Computed properties of BeSbSe3 (R-3)

BeSbSe3 was built from MgSbSe3 (R-3; itself made from MgPSe3 by substitution) by replacing Mg by Be.

Method
The geometry is from PBE+D3(BJ) (VASP, 450 eV cutoff) under symmetry constraints. Values from the machine-learned potential PET-OMAD-S+D3(BJ) follow a separate relaxation.

Computing times, on virtual CPUs of a shared server
Method | k-points | One run
PBE+D3(BJ) (VASP) | 5×5×5 | 2 min on 1 CPU
PET-OMAD-S+D3(BJ) | n/a | under 1 s on 1 CPU
One run is the wall time to compute the 10-atom cell from scratch, at fixed geometry with those k-points, plus any analysis of its bands, orbitals and charges, which differs between methods.

A machine-learned potential finds that this structure, once disturbed, distorts and gains at least 159 meV per atom.

Structure
The crystal is trigonal (R-3). Its primitive cell in extended XYZ format, in Å:
10
Lattice="3.2053 1.8506 6.2151 -3.2053 1.8506 6.2151 0 -3.7012 6.2151" pbc="T T T"
Be 0 0 3.131
Be 0 0 15.514
Se -1.259 2.233 7.834
Se -1.304 -2.207 7.834
Se 2.563 -0.026 7.834
Se 1.259 -2.233 10.812
Se 1.304 2.207 10.812
Se -2.563 0.026 10.812
Sb 0 0 7.923
Sb 0 0 10.722

Be has 6 Se at 2.43 to 2.49 Å.

Properties
Method | Formation energy (eV/atom) | Volume per atom (Å³) | Bulk modulus (GPa)
PBE+D3(BJ) | −0.073 | 22.12 | n/a
PET-OMAD-S+D3(BJ) | −0.076 | 20.62 | 44

It has no band gap in PBE+D3(BJ).

Stability
At 0 K, PET-OMAD-S+D3(BJ) finds it unstable, with imaginary vibration at the zone centre (down to 68i cm⁻¹).